Computed properties of KAgSn2O3 (R-3m)

KAgSn2O3 was built from KNaSn2O3 (R-3m; itself made from K2Sn2O3 by substitution) by replacing Na by Ag.

Method
LDA: plane-wave DFT (VASP), gave the structure
G0W0@PBEsol: many-body GW (VASP), at the LDA geometry
MACE-MPA-0: machine-learned potential, relaxed for itself

Computing times, on virtual CPUs of a shared server
Method | k-points | One run
LDA (VASP) | 5×5×5 | 65 s on 1 CPU
LAK (VASP) | 5×5×5 | 5.7 min on 1 CPU
HSE06 (VASP) | 3×3×3 | 5 min on 2 CPUs
G0W0@PBEsol (VASP) | 2×2×2 | 5.3 min on 8 CPUs
MACE-MPA-0 | n/a | under 1 s on 1 CPU
One run is the wall time to compute the 7-atom cell from scratch, at fixed geometry with those k-points, plus any analysis of its bands, orbitals and charges, which differs between methods.

A machine-learned potential finds that this structure, once disturbed, distorts and gains at least 97 meV per atom. The G0W0@PBEsol k-mesh misses a band edge, which was reached by a step of 0.27 eV along the LDA bands. In LDA, the conduction edge lies off the points of symmetry and was only roughly located, which at times puts the electron mass 10% or more off.

Properties
Band gap (eV): LDA gives 0.82, G0W0@PBEsol gives 1.33
Formation energy (eV/atom): LDA gives −1.194, MACE-MPA-0 gives −1.116
Volume per atom (Å³): LDA gives 17.90, MACE-MPA-0 gives 20.56
Bulk modulus (GPa): LDA gives 49
Harmonic-mean electron mass (m_e): LDA gives 1.864
Harmonic-mean hole mass (m_e): LDA gives 0.19

In LDA the gap is indirect; the valence edge is mainly Sn p, Sn s and O p; the conduction edge is mainly O p and Ag s. LAK in the program VASP disagrees on the harmonic-mean electron mass, giving 1.382 m_e.

Stability
At 0 K, LDA finds it unstable, with imaginary vibration at the zone centre (down to 214i cm⁻¹).

Structure
data_KAgSn2O3
_symmetry_space_group_name_H-M 'R-3m'
_symmetry_Int_Tables_number 166
_cell_length_a 5.771
_cell_length_b 5.771
_cell_length_c 13.032
_cell_angle_alpha 90
_cell_angle_beta 90
_cell_angle_gamma 120
loop_
_atom_site_label
_atom_site_fract_x
_atom_site_fract_y
_atom_site_fract_z
O1 0 0.5 0.5
Ag1 0 0 0
K1 0 0 0.5
Sn1 0 0 0.2542

Ag has 6 O at 2.74 Å.